Crystal record: Ca2CoOsO6 (I4/m)

This crystal was modelled from Sr2CoOsO6 (I4/m) by replacing Sr by Ca.

Our DFT code relaxed the cell in PBEsol, with our DFT code's soft PAW datasets, plane waves to 420 eV, Gaussian smearing of 0.1 eV. A copy was also relaxed with the machine-learned potential MACE-MPA-0, r2SCAN (our DFT code) and BEEF-vdW (VASP).

Computing times, on virtual CPUs of a shared AMD EPYC server
Method | k-points | One run
PBEsol (our DFT code) | 8×8×8 | 54 s on 1 CPU
BEEF-vdW (VASP) | 8×8×8 | not given
r2SCAN (our DFT code) | 8×8×8 | 68 s on 1 CPU
HSE06 (VASP) | 4×4×4 | not given
MACE-MPA-0 | n/a | under 1 s on 1 CPU
One run is the wall time to compute the 10-atom cell from scratch, at fixed geometry with those k-points, plus any analysis of its bands, orbitals and charges, which differs between methods.

A machine-learned potential finds that this structure, once disturbed, distorts and gains at least 18 meV per atom. PBEsol often misses the gap of magnetic compounds like this one. BEEF-vdW is a GGA with nonlocal correlation for dispersion forces, fitted with surface chemistry in mind. The density of states is a broadened average over interpolated bands, and can be 20% or more from the value at the Fermi level itself. Bulk Ca2CoOsO6 was computed with parallel spins. At its relaxed geometry under PBEsol, the lower of two antiparallel starts ends within 15 meV per magnetic atom, so the true order is left open.

The crystal is tetragonal, I4/m (No. 87), with a = 5.290 Å, c = 7.900 Å. Its sites are O 4e (0, 0, 0.254), 8h (0.187, 0.320, 0); Co 2a (0, 0, 0); Ca 4d (0, 1/2, 1/4); Os 2b (0, 0, 1/2).

Property | PBEsol | MACE-MPA-0 | r2SCAN | BEEF-vdW
Formation energy (eV/atom) | −1.861 | n/a | −2.053 | −1.826
Spin moment per atom (μB) | 0.40 | n/a | 0.48 | 0.45
Volume per atom (Å³) | 11.05 | 11.90 | 11.28 | 11.77
Density of states at E_F (states/eV per atom) | 0.78 | n/a | 0.41 | 0.72
Highest phonon at Γ (cm⁻¹) | 693 | 672 | 728 | n/a

It has no band gap in PBEsol, and the states at the Fermi level are mainly Co d, O p and Os d. The hybrid HSE06 in our DFT code has no result, as its electronic state failed the program's own checks.

A sample of this composition has been made, with a cell that fits P21/c (Morrow et al., 2015).

At 0 K, PBEsol finds it unstable, with imaginary vibration at the zone centre (down to 121i cm⁻¹).